Relaxed structures: MgYAu2

In MgYAu2, a fraction x of the Au atoms was replaced by Ag. Every composition used one cell of 8 atoms with 4 of these sites, and the atoms and the lattice relaxed.

MgYAu2 (P4/mmm), relaxed in LDA (VASP):
{"group": "P4/mmm", "cell": {"a": 3.377, "c": 6.782}, "sites": [["Au", "2h", 0.5, 0.5, 0.2698], ["Mg", "1b", 0, 0, 0.5], ["Y", "1a", 0, 0, 0]]}

MgYAu2 (P4/mmm), relaxed in OFR2 (VASP):
{"group": "P4/mmm", "cell": {"a": 3.414, "c": 6.826}, "sites": [["Au", "2h", 0.5, 0.5, 0.2698], ["Mg", "1b", 0, 0, 0.5], ["Y", "1a", 0, 0, 0]]}

MgYAu2 (P4/mmm), relaxed in r2SCAN+SOC (our DFT code):
{"group": "P4/mmm", "cell": {"a": 3.43, "c": 6.873}, "sites": [["Au", "2h", 0.5, 0.5, 0.2713], ["Mg", "1b", 0, 0, 0.5], ["Y", "1a", 0, 0, 0]]}

MgYAu2 (P4/mmm), relaxed in HSE06 (our DFT code):
{"group": "P4/mmm", "cell": {"a": 3.453, "c": 6.913}, "sites": [["Au", "2h", 0.5, 0.5, 0.2682], ["Mg", "1b", 0, 0, 0.5], ["Y", "1a", 0, 0, 0]]}

MgYAu2 (P4/mmm), relaxed in HSE12s (our DFT code):
{"group": "P4/mmm", "cell": {"a": 3.457, "c": 6.921}, "sites": [["Au", "2h", 0.5, 0.5, 0.2686], ["Mg", "1b", 0, 0, 0.5], ["Y", "1a", 0, 0, 0]]}

Mg2Y2AgAu3 (I4mm), relaxed in PBEsol (our DFT code):
{"group": "I4mm", "cell": {"a": 4.839, "c": 13.719}, "sites": [["Ag", "2a", 0, 0, 0.14], ["Au", "2a", 0, 0, 0.3635], ["Au", "2a", 0, 0, 0.6309], ["Au", "2a", 0, 0, 0.8693], ["Mg", "4b", 0, 0.5, 0.2504], ["Y", "4b", 0, 0.5, 0.4977]]}

Mg2Y2AgAu3 (I4mm), relaxed in r2SCAN+SOC (our DFT code):
{"group": "I4mm", "cell": {"a": 4.87, "c": 13.783}, "sites": [["Ag", "2a", 0, 0, 0.1414], ["Au", "2a", 0, 0, 0.3619], ["Au", "2a", 0, 0, 0.6318], ["Au", "2a", 0, 0, 0.8693], ["Mg", "4b", 0, 0.5, 0.2506], ["Y", "4b", 0, 0.5, 0.4972]]}

MgYAgAu (I4/mmm), relaxed in PBEsol (our DFT code):
{"group": "I4/mmm", "cell": {"a": 4.841, "c": 13.757}, "sites": [["Ag", "4e", 0, 0, 0.1386], ["Au", "4e", 0, 0, 0.367], ["Mg", "4d", 0, 0.5, 0.25], ["Y", "4c", 0, 0.5, 0]]}

MgYAgAu (I4/mmm), relaxed in LDA (VASP):
{"group": "I4/mmm", "cell": {"a": 4.778, "c": 13.639}, "sites": [["Ag", "4e", 0, 0, 0.1392], ["Au", "4e", 0, 0, 0.366], ["Mg", "4d", 0, 0.5, 0.25], ["Y", "4c", 0, 0.5, 0]]}

MgYAgAu (I4/mmm), relaxed in OFR2 (VASP):
{"group": "I4/mmm", "cell": {"a": 4.839, "c": 13.744}, "sites": [["Ag", "4e", 0, 0, 0.1392], ["Au", "4e", 0, 0, 0.3663], ["Mg", "4d", 0, 0.5, 0.25], ["Y", "4c", 0, 0.5, 0]]}

MgYAgAu (I4/mmm), relaxed in r2SCAN+SOC (our DFT code):
{"group": "I4/mmm", "cell": {"a": 4.875, "c": 13.831}, "sites": [["Ag", "4e", 0, 0, 0.1396], ["Au", "4e", 0, 0, 0.3659], ["Mg", "4d", 0, 0.5, 0.25], ["Y", "4c", 0, 0.5, 0]]}

MgYAgAu (I4/mmm), relaxed in HSE06 (our DFT code):
{"group": "I4/mmm", "cell": {"a": 4.891, "c": 14.009}, "sites": [["Ag", "4e", 0, 0, 0.1391], ["Au", "4e", 0, 0, 0.3672], ["Mg", "4d", 0, 0.5, 0.25], ["Y", "4c", 0, 0.5, 0]]}

MgYAgAu (I4/mmm), relaxed in HSE12s (our DFT code):
{"group": "I4/mmm", "cell": {"a": 4.899, "c": 14.04}, "sites": [["Ag", "4e", 0, 0, 0.1394], ["Au", "4e", 0, 0, 0.367], ["Mg", "4d", 0, 0.5, 0.25], ["Y", "4c", 0, 0.5, 0]]}

Mg2Y2Ag3Au (I4mm), relaxed in r2SCAN (our DFT code):
{"group": "I4mm", "cell": {"a": 4.9, "c": 13.937}, "sites": [["Ag", "2a", 0, 0, 0.1408], ["Ag", "2a", 0, 0, 0.3608], ["Ag", "2a", 0, 0, 0.8637], ["Au", "2a", 0, 0, 0.63], ["Mg", "4b", 0, 0.5, 0.2494], ["Y", "4b", 0, 0.5, 0.0029]]}

Mg2Y2Ag3Au (I4mm), relaxed in PBEsol (our DFT code):
{"group": "I4mm", "cell": {"a": 4.857, "c": 13.808}, "sites": [["Ag", "2a", 0, 0, 0.1398], ["Ag", "2a", 0, 0, 0.3618], ["Ag", "2a", 0, 0, 0.8642], ["Au", "2a", 0, 0, 0.6299], ["Mg", "4b", 0, 0.5, 0.2496], ["Y", "4b", 0, 0.5, 0.0026]]}

Mg2Y2Ag3Au (I4mm), relaxed in r2SCAN+SOC (our DFT code):
{"group": "I4mm", "cell": {"a": 4.9, "c": 13.893}, "sites": [["Ag", "2a", 0, 0, 0.1409], ["Ag", "2a", 0, 0, 0.3607], ["Ag", "2a", 0, 0, 0.8634], ["Au", "2a", 0, 0, 0.63], ["Mg", "4b", 0, 0.5, 0.2493], ["Y", "4b", 0, 0.5, 0.0033]]}

MgYAg2 (P4/mmm), relaxed in PBEsol (our DFT code):
{"group": "P4/mmm", "cell": {"a": 3.441, "c": 6.924}, "sites": [["Ag", "2h", 0.5, 0.5, 0.2735], ["Mg", "1b", 0, 0, 0.5], ["Y", "1a", 0, 0, 0]]}

MgYAg2 (P4/mmm), relaxed in OFR2 (VASP):
{"group": "P4/mmm", "cell": {"a": 3.445, "c": 6.912}, "sites": [["Ag", "2h", 0.5, 0.5, 0.2745], ["Mg", "1b", 0, 0, 0.5], ["Y", "1a", 0, 0, 0]]}

MgYAg2 (P4/mmm), relaxed in r2SCAN+SOC (our DFT code):
{"group": "P4/mmm", "cell": {"a": 3.476, "c": 6.98}, "sites": [["Ag", "2h", 0.5, 0.5, 0.2749], ["Mg", "1b", 0, 0, 0.5], ["Y", "1a", 0, 0, 0]]}

MgYAg2 (P4/mmm), relaxed in HSE12s (our DFT code):
{"group": "P4/mmm", "cell": {"a": 3.5, "c": 7.087}, "sites": [["Ag", "2h", 0.5, 0.5, 0.2738], ["Mg", "1b", 0, 0, 0.5], ["Y", "1a", 0, 0, 0]]}
